Crystal record: BaCaCuZn4Ge3 (P-4m2)

This crystal was modelled from Ca2CuZn4Ge3 (P-4m2) by making a 2 + 2 superlattice of Ca and Ba (001) planes (on the ordered crystal's own axes).

Method
The geometry is from r2SCAN (our DFT code, 500 eV cutoff) under symmetry constraints. Values from the hybrid HSE06 (our DFT code), PBEsol (GPAW) and the machine-learned potential PET-OMAD-S follow a separate relaxation.

Computing times, on virtual CPUs of a shared AMD EPYC server
Method | k-points | One run
r2SCAN (our DFT code) | 8×8×2 | 2.8 min on 2 CPUs
PBEsol (GPAW) | 8×8×2 | not given
HSE06 (our DFT code) | 8×8×2 | 4.7 min on 16 CPUs
PET-OMAD-S | n/a | under 1 s on 1 CPU
One run is the wall time to compute the 20-atom cell from scratch, at fixed geometry with those k-points, plus any analysis of its bands, orbitals and charges, which differs between methods.

HSE06 tends to make a metal's bands too wide and its moments too large, so a GGA is often nearer to measurement. The density of states is a broadened average over interpolated bands, and can be 20% or more from the value at the Fermi level itself.

Structure
data_BaCaCuZn4Ge3
_symmetry_space_group_name_H-M 'P-4m2'
_symmetry_Int_Tables_number 115
_cell_length_a 4.275
_cell_length_b 4.275
_cell_length_c 21.593
_cell_angle_alpha 90
_cell_angle_beta 90
_cell_angle_gamma 90
loop_
_atom_site_label
_atom_site_fract_x
_atom_site_fract_y
_atom_site_fract_z
Ba1 0.5 0 0.129
Ca1 0 0.5 0.3777
Cu1 0 0 0.2592
Zn1 0.5 0.5 0
Zn2 0.5 0.5 0.5
Zn3 0 0 0
Zn4 0 0 0.5
Zn5 0 0.5 0.1946
Zn6 0.5 0 0.3191
Ge1 0.5 0.5 0.2577
Ge2 0 0.5 0.0679
Ge3 0.5 0 0.4324

Stability
At 0 K, PET-OMAD-S finds a vibration that is very soft or unstable.

Properties
Property | Method and value
Formation energy (eV/atom) | r2SCAN gives −0.347, HSE06 gives −0.325, PBEsol gives −0.325, PET-OMAD-S gives −0.325
Volume per atom (Å³) | r2SCAN gives 19.73, HSE06 gives 20.20, PBEsol gives 19.30, PET-OMAD-S gives 19.22
Density of states within 0.4 eV of E_F (states/eV per atom) | r2SCAN gives 0.31, HSE06 gives 0.27, PBEsol gives 0.32

It has no band gap in r2SCAN. It has none in HSE06 either.